Relaxed structures: In5N2As2Sb

In In5N2As2Sb, every In atom was replaced by Al or Ga. Each began in the structure of In5N2As2Sb, and the atoms and the lattice relaxed within its symmetry.

In5N2As2Sb (R3m), relaxed in HISS (our DFT code):
{"group": "R3m", "cell": {"a": 3.997, "c": 50.718}, "sites": [["As", "3a", 0, 0, 0.5926], ["As", "3a", 0, 0, 0.8004], ["In", "3a", 0, 0, 0.1547], ["In", "3a", 0, 0, 0.3632], ["In", "3a", 0, 0, 0.5404], ["In", "3a", 0, 0, 0.7492], ["In", "3a", 0, 0, 0.9463], ["N", "3a", 0, 0, 0.197], ["N", "3a", 0, 0, 0.4047], ["Sb", "3a", 0, 0, 0.0015]]}

In5N2As2Sb (R3m), relaxed in LDA (CP2K):
{"group": "R3m", "cell": {"a": 3.986, "c": 50.689}, "sites": [["As", "3a", 0, 0, 0.5925], ["As", "3a", 0, 0, 0.8002], ["In", "3a", 0, 0, 0.1548], ["In", "3a", 0, 0, 0.363], ["In", "3a", 0, 0, 0.5404], ["In", "3a", 0, 0, 0.7487], ["In", "3a", 0, 0, 0.9465], ["N", "3a", 0, 0, 0.1974], ["N", "3a", 0, 0, 0.4049], ["Sb", "3a", 0, 0, 0.0015]]}

Al5N2As2Sb (R3m), relaxed in r2SCAN (our DFT code):
{"group": "R3m", "cell": {"a": 3.68, "c": 46.976}, "sites": [["Al", "3a", 0, 0, 0.1556], ["Al", "3a", 0, 0, 0.366], ["Al", "3a", 0, 0, 0.5389], ["Al", "3a", 0, 0, 0.7491], ["Al", "3a", 0, 0, 0.9454], ["As", "3a", 0, 0, 0.5911], ["As", "3a", 0, 0, 0.8006], ["N", "3a", 0, 0, 0.1959], ["N", "3a", 0, 0, 0.4054], ["Sb", "3a", 0, 0, 0.002]]}

Ga5N2As2Sb (R3m), relaxed in r2SCAN (our DFT code):
{"group": "R3m", "cell": {"a": 3.748, "c": 46.976}, "sites": [["As", "3a", 0, 0, 0.5925], ["As", "3a", 0, 0, 0.801], ["Ga", "3a", 0, 0, 0.1548], ["Ga", "3a", 0, 0, 0.3642], ["Ga", "3a", 0, 0, 0.5397], ["Ga", "3a", 0, 0, 0.7493], ["Ga", "3a", 0, 0, 0.9455], ["N", "3a", 0, 0, 0.1963], ["N", "3a", 0, 0, 0.4047], ["Sb", "3a", 0, 0, 0.002]]}

Ga5N2As2Sb (R3m), relaxed in PBEsol (our DFT code):
{"group": "R3m", "cell": {"a": 3.728, "c": 47.134}, "sites": [["As", "3a", 0, 0, 0.1991], ["As", "3a", 0, 0, 0.4078], ["Ga", "3a", 0, 0, 0.0545], ["Ga", "3a", 0, 0, 0.2507], ["Ga", "3a", 0, 0, 0.4607], ["Ga", "3a", 0, 0, 0.6353], ["Ga", "3a", 0, 0, 0.845], ["N", "3a", 0, 0, 0.595], ["N", "3a", 0, 0, 0.8035], ["Sb", "3a", 0, 0, 0.9983]]}

Ga5N2As2Sb (R3m), relaxed in HISS (our DFT code):
{"group": "R3m", "cell": {"a": 3.721, "c": 46.644}, "sites": [["As", "3a", 0, 0, 0.5927], ["As", "3a", 0, 0, 0.8009], ["Ga", "3a", 0, 0, 0.1548], ["Ga", "3a", 0, 0, 0.3638], ["Ga", "3a", 0, 0, 0.54], ["Ga", "3a", 0, 0, 0.7492], ["Ga", "3a", 0, 0, 0.9459], ["N", "3a", 0, 0, 0.1963], ["N", "3a", 0, 0, 0.4044], ["Sb", "3a", 0, 0, 0.0021]]}

Ga5N2As2Sb (R3m), relaxed in LDA (CP2K):
{"group": "R3m", "cell": {"a": 3.709, "c": 46.758}, "sites": [["As", "3a", 0, 0, 0.5924], ["As", "3a", 0, 0, 0.8009], ["Ga", "3a", 0, 0, 0.1548], ["Ga", "3a", 0, 0, 0.3643], ["Ga", "3a", 0, 0, 0.5395], ["Ga", "3a", 0, 0, 0.7493], ["Ga", "3a", 0, 0, 0.9456], ["N", "3a", 0, 0, 0.1965], ["N", "3a", 0, 0, 0.4049], ["Sb", "3a", 0, 0, 0.0018]]}
